Relaxed structures: GeSi7

Hydrostatic pressure was applied to GeSi7. The atoms and the lattice relaxed at each pressure.

GeSi7 (Pmm2), at 1 GPa, relaxed in PBEsol (VASP):
{"group": "Pmm2", "cell": {"a": 3.852, "b": 7.703, "c": 5.429}, "sites": [["Ge", "1d", 0.5, 0.5, 0.7497], ["Si", "1a", 0, 0, 0.5022], ["Si", "1b", 0, 0.5, 0.4927], ["Si", "1c", 0.5, 0, 0.7502], ["Si", "2g", 0, 0.2481, 0.25], ["Si", "2h", 0.5, 0.2465, 0.0026]]}

GeSi7 (Pmm2), at 2 GPa, relaxed in PBEsol (VASP):
{"group": "Pmm2", "cell": {"a": 3.839, "b": 7.677, "c": 5.41}, "sites": [["Ge", "1d", 0.5, 0.5, 0.7497], ["Si", "1a", 0, 0, 0.5022], ["Si", "1b", 0, 0.5, 0.4927], ["Si", "1c", 0.5, 0, 0.7502], ["Si", "2g", 0, 0.2481, 0.25], ["Si", "2h", 0.5, 0.2465, 0.0026]]}

GeSi7 (Pmm2), at 3 GPa, relaxed in PBEsol (VASP):
{"group": "Pmm2", "cell": {"a": 3.827, "b": 7.652, "c": 5.392}, "sites": [["Ge", "1d", 0.5, 0.5, 0.7498], ["Si", "1a", 0, 0, 0.5022], ["Si", "1b", 0, 0.5, 0.4927], ["Si", "1c", 0.5, 0, 0.7502], ["Si", "2g", 0, 0.2481, 0.25], ["Si", "2h", 0.5, 0.2466, 0.0026]]}

GeSi7 (Pmm2), at 4 GPa, relaxed in PBEsol (VASP):
{"group": "Pmm2", "cell": {"a": 3.815, "b": 7.628, "c": 5.375}, "sites": [["Ge", "1d", 0.5, 0.5, 0.7498], ["Si", "1a", 0, 0, 0.5022], ["Si", "1b", 0, 0.5, 0.4927], ["Si", "1c", 0.5, 0, 0.7502], ["Si", "2g", 0, 0.2481, 0.25], ["Si", "2h", 0.5, 0.2466, 0.0026]]}
